Relaxed structures: NbSnPtS6

Biaxial strain was applied to NbSnPtS6 in the (010) plane. Positive strain is tensile. Indices refer to the conventional cell of the ordered crystal (Cm). The atoms and the rest of the lattice relaxed, so that the only stress is the imposed one.

NbSnPtS6 (Cm), -0.8% biaxial strain in the (010) plane, relaxed in PBE+D3(BJ) (VASP):
{"group": "Cm", "cell": {"a": 12.505, "b": 3.526, "c": 8.318, "beta": 105.86}, "sites": [["Nb", "2a", 0.1524, 0.5, 0.2965], ["Pt", "2a", 0.0116, 0, 0.0199], ["S", "2a", 0.0173, 0, 0.3125], ["S", "2a", 0.1498, 0.5, 0.0139], ["S", "2a", 0.1813, 0.5, 0.6215], ["S", "2a", 0.3012, 0, 0.3535], ["S", "2a", 0.3733, 0, 0.9902], ["S", "2a", 0.4837, 0.5, 0.7229], ["Sn", "2a", 0.3295, 0, 0.6691]]}

NbSnPtS6 (Cm), -1.6% biaxial strain in the (010) plane, relaxed in PBE+D3(BJ) (VASP):
{"group": "Cm", "cell": {"a": 12.404, "b": 3.538, "c": 8.251, "beta": 105.86}, "sites": [["Nb", "2a", 0.151, 0.5, 0.2968], ["Pt", "2a", 0.012, 0, 0.0207], ["S", "2a", 0.0159, 0, 0.3145], ["S", "2a", 0.1512, 0.5, 0.0133], ["S", "2a", 0.1813, 0.5, 0.6226], ["S", "2a", 0.3009, 0, 0.3515], ["S", "2a", 0.3728, 0, 0.9908], ["S", "2a", 0.4848, 0.5, 0.7215], ["Sn", "2a", 0.3301, 0, 0.6683]]}

NbSnPtS6 (Cm), -2.4% biaxial strain in the (010) plane, relaxed in PBE+D3(BJ) (VASP):
{"group": "Cm", "cell": {"a": 12.303, "b": 3.551, "c": 8.184, "beta": 105.86}, "sites": [["Nb", "2a", 0.1496, 0.5, 0.2972], ["Pt", "2a", 0.0124, 0, 0.0214], ["S", "2a", 0.0146, 0, 0.3165], ["S", "2a", 0.1527, 0.5, 0.0127], ["S", "2a", 0.1813, 0.5, 0.6238], ["S", "2a", 0.3005, 0, 0.3494], ["S", "2a", 0.3724, 0, 0.9916], ["S", "2a", 0.4858, 0.5, 0.72], ["Sn", "2a", 0.3308, 0, 0.6675]]}

NbSnPtS6 (Cm), -2.4% biaxial strain in the (010) plane, other dimensions held, relaxed in PBE+D3(BJ) (VASP):
{"group": "Cm", "cell": {"a": 12.303, "b": 3.516, "c": 8.184, "beta": 105.86}, "sites": [["Nb", "2a", 0.1503, 0.5, 0.2966], ["Pt", "2a", 0.0124, 0, 0.0216], ["S", "2a", 0.0146, 0, 0.3165], ["S", "2a", 0.1537, 0.5, 0.0121], ["S", "2a", 0.1801, 0.5, 0.6233], ["S", "2a", 0.3017, 0, 0.3501], ["S", "2a", 0.3714, 0, 0.9919], ["S", "2a", 0.4857, 0.5, 0.72], ["Sn", "2a", 0.3301, 0, 0.668]]}
